Relaxed structures: IrSb3

In IrSb3, one Sb atom in 24 was replaced by Si, S or Pb. All runs used one cell of 32 atoms, in which the atoms and the lattice relaxed.

Si substituting for Sb in IrSb3 (Im-3), 1 in 24, relaxed in r2SCAN:
32
Lattice="-5.3881 3.7993 6.5929 -5.3727 -7.5875 0.0062 5.3405 -3.7763 6.5408" pbc="T T T"
Sb -2.734 -5.599 1.008
Sb -2.653 0.165 2.262
Sb -6.458 -5.032 2.368
Sb 0.99 -0.704 3.229
Ir -4.046 -5.689 3.291
Sb -3.694 -3.084 3.322
Ir -1.35 -1.897 3.277
Sb -1.689 -6.267 4.301
Sb -0.034 -3.927 4.301
Si -8.12 -3.808 4.432
Sb -4.297 1.497 4.373
Sb -5.37 -1.911 5.33
Sb 2.703 -1.915 5.326
Sb 0.967 -8.216 5.54
Sb -5.393 -5.783 5.548
Sb -1.711 -0.623 5.549
Ir -6.806 -3.785 6.484
Ir 1.321 -3.785 6.548
Ir -1.377 -7.576 6.56
Ir -4.051 0.004 6.565
Sb -3.713 -6.971 7.606
Sb -0.054 -1.794 7.578
Sb -6.393 0.616 7.596
Sb -0.057 -5.656 7.776
Sb -2.747 1.932 7.777
Sb -5.378 -3.703 8.794
Sb -3.722 -1.348 8.801
Sb -1.702 -4.504 9.822
Ir -4.006 -5.764 9.913
Ir -1.368 -1.893 9.851
Sb -1.014 0.706 9.899
Sb -2.703 -1.994 12.116

Si substituting for Sb in IrSb3 (Im-3), 1 in 24, relaxed in PBEsol:
32
Lattice="-5.3597 3.7807 6.5589 -5.3451 -7.5499 0.0053 5.3099 -3.7547 6.5033" pbc="T T T"
Sb -2.716 -5.573 1.008
Sb -2.645 0.161 2.252
Sb -6.429 -4.993 2.367
Sb 0.981 -0.697 3.215
Ir -4.028 -5.659 3.273
Sb -3.673 -3.071 3.3
Ir -1.344 -1.887 3.258
Sb -1.683 -6.243 4.273
Sb -0.03 -3.904 4.274
Sb -4.272 1.491 4.349
Si -8.069 -3.779 4.407
Sb -5.344 -1.898 5.307
Sb 2.683 -1.901 5.3
Sb 0.955 -8.168 5.503
Sb -5.371 -5.753 5.514
Sb -1.705 -0.616 5.514
Ir -1.373 -7.537 6.525
Ir -6.77 -3.765 6.451
Ir 1.312 -3.765 6.511
Ir -4.03 0.005 6.528
Sb -0.051 -1.786 7.54
Sb -3.694 -6.939 7.567
Sb -6.358 0.608 7.561
Sb -0.056 -5.628 7.729
Sb -2.729 1.92 7.733
Sb -5.355 -3.694 8.743
Sb -3.701 -1.337 8.753
Sb -1.699 -4.475 9.771
Ir -1.361 -1.882 9.797
Sb -1.008 0.703 9.84
Ir -3.989 -5.731 9.857
Sb -2.696 -1.981 12.045

S substituting for Sb in IrSb3 (Im-3), 1 in 24, relaxed in r2SCAN:
32
Lattice="-5.4147 3.8068 6.6189 -5.3748 -7.579 0.0127 5.3406 -3.7764 6.5408" pbc="T T T"
Sb -2.728 -5.583 1.018
Sb -6.347 -5.147 2.211
Sb -2.636 0.159 2.244
Sb 0.976 -0.698 3.237
Ir -4.039 -5.679 3.3
Ir -1.362 -1.891 3.297
Sb -3.703 -3.073 3.354
Sb -1.697 -6.257 4.314
Sb -0.049 -3.922 4.316
Sb -4.347 1.478 4.402
S -8.259 -3.862 4.514
Sb 2.694 -1.913 5.341
Sb -5.378 -1.908 5.364
Sb 0.968 -8.196 5.545
Sb -5.39 -5.766 5.568
Sb -1.721 -0.622 5.568
Ir -1.377 -7.561 6.56
Ir -6.819 -3.779 6.561
Ir 1.303 -3.776 6.561
Ir -4.059 0.037 6.585
Sb -3.721 -6.946 7.613
Sb -0.072 -1.787 7.587
Sb -6.41 0.657 7.628
Sb -0.081 -5.634 7.79
Sb -2.784 1.948 7.833
Sb -5.388 -3.705 8.802
Sb -3.733 -1.344 8.813
Sb -1.732 -4.487 9.831
Ir -4.071 -5.722 9.927
Ir -1.371 -1.863 9.877
Sb -1.065 0.732 9.939
Sb -2.714 -1.956 12.154

S substituting for Sb in IrSb3 (Im-3), 1 in 24, relaxed in PBEsol:
32
Lattice="-5.3824 3.7861 6.5806 -5.3506 -7.5471 0.0115 5.3064 -3.7522 6.499" pbc="T T T"
Sb -2.72 -5.562 1.017
Sb -6.347 -5.086 2.246
Sb -2.629 0.153 2.235
Sb 0.965 -0.689 3.22
Ir -4.029 -5.65 3.286
Sb -3.681 -3.062 3.331
Ir -1.356 -1.884 3.275
Sb -1.694 -6.234 4.283
Sb -0.044 -3.902 4.282
Sb -4.319 1.459 4.369
S -8.16 -3.831 4.451
Sb -5.352 -1.896 5.337
Sb 2.674 -1.897 5.313
Sb 0.947 -8.155 5.508
Sb -5.372 -5.742 5.533
Sb -1.715 -0.617 5.53
Ir -1.383 -7.521 6.527
Ir -6.796 -3.762 6.5
Ir 1.293 -3.757 6.519
Ir -4.038 0.033 6.543
Sb -0.071 -1.78 7.543
Sb -3.709 -6.918 7.57
Sb -6.373 0.641 7.586
Sb -0.083 -5.606 7.737
Sb -2.766 1.938 7.778
Sb -5.367 -3.702 8.744
Sb -3.715 -1.337 8.761
Sb -1.729 -4.458 9.774
Ir -1.366 -1.855 9.815
Ir -4.039 -5.712 9.876
Sb -1.053 0.727 9.877
Sb -2.71 -1.949 12.073

Pb substituting for Sb in IrSb3 (Im-3), 1 in 24, spin-polarized, relaxed in r2SCAN:
32
Lattice="-5.392 3.8032 6.5984 -5.3939 -7.6185 0.0055 5.4114 -3.8265 6.6276" pbc="T T T"
Sb -1.003 -3.183 1.022
Sb -6.365 -5.18 2.206
Sb -2.665 0.125 2.248
Ir -4.03 -5.727 3.3
Sb -3.701 -3.107 3.338
Ir -1.346 -1.909 3.312
Sb 1.015 -0.722 3.273
Sb -1.691 -6.272 4.387
Pb -8.138 -3.927 4.377
Sb -0.019 -3.935 4.371
Sb -4.416 1.316 4.366
Sb -5.368 -1.948 5.38
Sb 2.737 -1.94 5.382
Sb -5.354 -5.823 5.594
Sb 2.742 -5.831 5.609
Sb -1.689 -0.637 5.598
Ir -1.326 -7.639 6.612
Ir 1.359 -3.821 6.625
Ir -4.048 -0.024 6.61
Ir -6.685 -3.824 6.666
Sb -3.686 -7.003 7.637
Sb -8.103 -1.824 7.617
Sb -0.023 -1.815 7.639
Sb -8.101 -5.709 7.841
Sb -0.012 -5.715 7.855
Sb -5.363 -3.656 8.896
Sb -3.688 -1.335 8.868
Sb -6.383 -6.924 9.946
Ir -4.062 -5.678 9.878
Sb -1.689 -4.55 9.886
Ir -1.346 -1.934 9.919
Sb -4.369 -4.465 12.191

Pb substituting for Sb in IrSb3 (Im-3), 1 in 24, spin-polarized, relaxed in PBEsol:
32
Lattice="-5.3609 3.7844 6.562 -5.3627 -7.5776 0.0037 5.3832 -3.8065 6.5931" pbc="T T T"
Sb -0.994 -3.171 1.02
Sb -6.332 -5.142 2.201
Sb -2.655 0.118 2.236
Ir -4.007 -5.696 3.282
Sb -3.676 -3.092 3.312
Ir -1.337 -1.899 3.292
Sb 1.008 -0.716 3.261
Pb -8.087 -3.906 4.348
Sb -0.011 -3.908 4.346
Sb -4.39 1.3 4.335
Sb -1.683 -6.245 4.362
Sb -5.343 -1.931 5.352
Sb 2.719 -1.926 5.357
Sb -5.327 -5.789 5.558
Sb 2.724 -5.8 5.574
Sb -1.679 -0.627 5.562
Ir -1.317 -7.598 6.576
Ir -6.648 -3.801 6.627
Ir 1.354 -3.802 6.589
Ir -4.022 -0.022 6.573
Sb -3.659 -6.968 7.6
Sb -8.054 -1.813 7.579
Sb -0.013 -1.805 7.602
Sb -8.048 -5.681 7.793
Sb -0.004 -5.689 7.81
Sb -5.335 -3.64 8.848
Sb -3.661 -1.319 8.82
Ir -4.036 -5.648 9.827
Sb -1.677 -4.523 9.841
Sb -6.341 -6.889 9.884
Ir -1.335 -1.922 9.865
Sb -4.344 -4.436 12.122
